Relaxed structures: RuAl2

In RuAl2, one Ru atom in 8 was replaced by Tc, Ag or Os. All runs used one cell of 24 atoms, in which the atoms and the lattice relaxed.

Tc substituting for Ru in RuAl2 (Fddd), 1 in 8, relaxed in r2SCAN:
{"group": "I222", "cell": {"a": 7.989, "b": 8.835, "c": 9.389}, "sites": [["Al", "4e", 0.1717, 0.5, 0.5], ["Al", "4f", 0.1723, 0.5, 0], ["Al", "8k", 0.0779, 0.2504, 0.1258], ["Al", "8k", 0.0791, 0.2499, 0.6252], ["Al", "8k", 0.1708, 0.0008, 0.2486], ["Ru", "2c", 0, 0, 0.5], ["Ru", "4j", 0, 0.5, 0.2498], ["Ru", "8k", 0.2489, 0.2494, 0.3766], ["Tc", "2a", 0, 0, 0]]}

Tc substituting for Ru in RuAl2 (Fddd), 1 in 8, relaxed in PBEsol:
{"group": "I222", "cell": {"a": 7.986, "b": 8.82, "c": 9.378}, "sites": [["Al", "4e", 0.1717, 0.5, 0.5], ["Al", "4f", 0.1723, 0.5, 0], ["Al", "8k", 0.078, 0.2503, 0.1257], ["Al", "8k", 0.0789, 0.2499, 0.6252], ["Al", "8k", 0.1708, 0.0008, 0.2486], ["Ru", "2c", 0, 0, 0.5], ["Ru", "4j", 0, 0.5, 0.2498], ["Ru", "8k", 0.2489, 0.2494, 0.3766], ["Tc", "2a", 0, 0, 0]]}

Tc substituting for Ru in RuAl2 (Fddd), 1 in 8, relaxed in r2SCAN+SOC:
{"group": "I222", "cell": {"a": 7.988, "b": 8.835, "c": 9.39}, "sites": [["Al", "4e", 0.1716, 0.5, 0.5], ["Al", "4f", 0.1723, 0.5, 0], ["Al", "8k", 0.078, 0.2504, 0.1257], ["Al", "8k", 0.0791, 0.2499, 0.6252], ["Al", "8k", 0.1707, 0.0008, 0.2486], ["Ru", "2c", 0, 0, 0.5], ["Ru", "4j", 0, 0.5, 0.2498], ["Ru", "8k", 0.2489, 0.2494, 0.3765], ["Tc", "2a", 0, 0, 0]]}

Ag substituting for Ru in RuAl2 (Fddd), 1 in 8, relaxed in r2SCAN:
{"group": "I222", "cell": {"a": 8.036, "b": 8.863, "c": 9.465}, "sites": [["Ag", "2a", 0, 0, 0], ["Al", "4e", 0.1656, 0.5, 0.5], ["Al", "4f", 0.1709, 0.5, 0], ["Al", "8k", 0.0779, 0.2555, 0.1283], ["Al", "8k", 0.0811, 0.2497, 0.6244], ["Al", "8k", 0.1737, 0.0008, 0.7451], ["Ru", "2c", 0, 0, 0.5], ["Ru", "4j", 0, 0.5, 0.2518], ["Ru", "8k", 0.248, 0.2482, 0.3755]]}

Ag substituting for Ru in RuAl2 (Fddd), 1 in 8, relaxed in PBEsol:
{"group": "I222", "cell": {"a": 8.035, "b": 8.851, "c": 9.449}, "sites": [["Ag", "2a", 0, 0, 0], ["Al", "4e", 0.1658, 0.5, 0.5], ["Al", "4f", 0.1709, 0.5, 0], ["Al", "8k", 0.0779, 0.2552, 0.1281], ["Al", "8k", 0.081, 0.2496, 0.6244], ["Al", "8k", 0.1737, 0.0007, 0.7452], ["Ru", "2c", 0, 0, 0.5], ["Ru", "4j", 0, 0.5, 0.2518], ["Ru", "8k", 0.2479, 0.2483, 0.3755]]}

Ag substituting for Ru in RuAl2 (Fddd), 1 in 8, relaxed in r2SCAN+SOC:
{"group": "I222", "cell": {"a": 8.037, "b": 8.864, "c": 9.464}, "sites": [["Ag", "2a", 0, 0, 0], ["Al", "4e", 0.1656, 0.5, 0.5], ["Al", "4f", 0.1709, 0.5, 0], ["Al", "8k", 0.0779, 0.2554, 0.1282], ["Al", "8k", 0.0811, 0.2497, 0.6244], ["Al", "8k", 0.1736, 0.0008, 0.7451], ["Ru", "2c", 0, 0, 0.5], ["Ru", "4j", 0, 0.5, 0.2518], ["Ru", "8k", 0.248, 0.2482, 0.3755]]}

Os substituting for Ru in RuAl2 (Fddd), 1 in 8, relaxed in r2SCAN:
{"group": "I222", "cell": {"a": 7.986, "b": 8.789, "c": 9.407}, "sites": [["Al", "4e", 0.1704, 0.5, 0.5], ["Al", "4f", 0.1713, 0.5, 0], ["Al", "8k", 0.0789, 0.2497, 0.625], ["Al", "8k", 0.0796, 0.2506, 0.1255], ["Al", "8k", 0.1706, 0.0006, 0.2495], ["Os", "2a", 0, 0, 0], ["Ru", "2c", 0, 0, 0.5], ["Ru", "4j", 0, 0.5, 0.2503], ["Ru", "8k", 0.2498, 0.2499, 0.3754]]}

Os substituting for Ru in RuAl2 (Fddd), 1 in 8, relaxed in PBEsol:
{"group": "I222", "cell": {"a": 7.982, "b": 8.777, "c": 9.397}, "sites": [["Al", "4e", 0.1704, 0.5, 0.5], ["Al", "4f", 0.1714, 0.5, 0], ["Al", "8k", 0.0788, 0.2497, 0.625], ["Al", "8k", 0.0795, 0.2507, 0.1256], ["Al", "8k", 0.1708, 0.0006, 0.2495], ["Os", "2a", 0, 0, 0], ["Ru", "2c", 0, 0, 0.5], ["Ru", "4j", 0, 0.5, 0.2503], ["Ru", "8k", 0.2498, 0.2499, 0.3754]]}

Os substituting for Ru in RuAl2 (Fddd), 1 in 8, relaxed in r2SCAN+SOC:
{"group": "I222", "cell": {"a": 7.986, "b": 8.791, "c": 9.405}, "sites": [["Al", "4e", 0.1703, 0.5, 0.5], ["Al", "4f", 0.1712, 0.5, 0], ["Al", "8k", 0.0789, 0.2497, 0.625], ["Al", "8k", 0.0796, 0.2506, 0.1255], ["Al", "8k", 0.1706, 0.0006, 0.2495], ["Os", "2a", 0, 0, 0], ["Ru", "2c", 0, 0, 0.5], ["Ru", "4j", 0, 0.5, 0.2503], ["Ru", "8k", 0.2498, 0.2499, 0.3754]]}
